Relaxed structures: SnS2

In SnS2, every S atom was replaced by O or Se. Each began in the structure of SnS2, and the atoms and the lattice relaxed within its symmetry.

SnO2 (P-3m1), relaxed in LDA (GPAW):
{"group": "P-3m1", "cell": {"a": 3.166, "c": 4.452}, "sites": [["O", "2d", "1/3", "2/3", 0.221], ["Sn", "1a", 0, 0, 0]]}

SnO2 (P-3m1), relaxed in r2SCAN+D3(BJ) (GPAW):
{"group": "P-3m1", "cell": {"a": 3.181, "c": 4.52}, "sites": [["O", "2d", "1/3", "2/3", 0.2182], ["Sn", "1a", 0, 0, 0]]}

SnSe2 (P-3m1), relaxed in PBE+D3(BJ) (Quantum ESPRESSO):
{"group": "P-3m1", "cell": {"a": 3.846, "c": 5.974}, "sites": [["Se", "2d", "1/3", "2/3", 0.2667], ["Sn", "1a", 0, 0, 0]]}

SnSe2 (P-3m1), held on the lattice of SnS2, relaxed in PBE+D3(BJ) (Quantum ESPRESSO):
{"group": "P-3m1", "cell": {"a": 3.671, "c": 5.794}, "sites": [["Se", "2d", "1/3", "2/3", 0.2813], ["Sn", "1a", 0, 0, 0]]}

SnSe2 (P-3m1), held on the lattice of SnS2, relaxed in LDA (GPAW):
{"group": "P-3m1", "cell": {"a": 3.627, "c": 5.698}, "sites": [["Se", "2d", "1/3", "2/3", 0.2834], ["Sn", "1a", 0, 0, 0]]}
